Relaxed structures: AuCuPb4Sn4

Biaxial strain was applied to AuCuPb4Sn4 in the (001) plane. Positive strain is tensile. Indices refer to the conventional cell of the ordered crystal (C2). The atoms and the rest of the lattice relaxed, so that the only stress is the imposed one.

AuCuPb4Sn4 (C2), -1% biaxial strain in the (001) plane, relaxed in PBE (VASP):
{"group": "C2", "cell": {"a": 6.759, "b": 11.803, "c": 6.801, "beta": 90.24}, "sites": [["Au", "2a", 0, 0.9792, 0], ["Cu", "2b", 0, 0.4964, 0.5], ["Pb", "4c", 0.1703, 0.6383, 0.8209], ["Pb", "4c", 0.1762, 0.1358, 0.6723], ["Sn", "4c", 0.1434, 0.3876, 0.1733], ["Sn", "4c", 0.1678, 0.8907, 0.3511]]}

AuCuPb4Sn4 (C2), +1% biaxial strain in the (001) plane, relaxed in PBE (VASP):
{"group": "C2", "cell": {"a": 6.896, "b": 12.041, "c": 6.675, "beta": 90.05}, "sites": [["Au", "2a", 0, 0.9804, 0], ["Cu", "2b", 0, 0.4965, 0.5], ["Pb", "4c", 0.1735, 0.6372, 0.8214], ["Pb", "4c", 0.1783, 0.136, 0.6728], ["Sn", "4c", 0.1487, 0.3879, 0.1709], ["Sn", "4c", 0.1723, 0.8906, 0.3531]]}

AuCuPb4Sn4 (C2), +2% biaxial strain in the (001) plane, relaxed in PBE (VASP):
{"group": "C2", "cell": {"a": 6.964, "b": 12.16, "c": 6.61, "beta": 90.06}, "sites": [["Au", "2a", 0, 0.0187, 0], ["Cu", "2b", 0, 0.5035, 0.5], ["Pb", "4c", 0.1747, 0.3631, 0.1788], ["Pb", "4c", 0.179, 0.8639, 0.3263], ["Sn", "4c", 0.1514, 0.612, 0.8304], ["Sn", "4c", 0.1743, 0.1097, 0.6461]]}

AuCuPb4Sn4 (C2), +2% biaxial strain in the (001) plane, other dimensions held, relaxed in PBE (VASP):
{"group": "C2", "cell": {"a": 6.964, "b": 12.16, "c": 6.736, "beta": 90.16}, "sites": [["Au", "2a", 0, 0.9796, 0], ["Cu", "2b", 0, 0.4957, 0.5], ["Pb", "4c", 0.1754, 0.6358, 0.823], ["Pb", "4c", 0.18, 0.1348, 0.6712], ["Sn", "4c", 0.1491, 0.3897, 0.17], ["Sn", "4c", 0.1721, 0.8923, 0.3539]]}
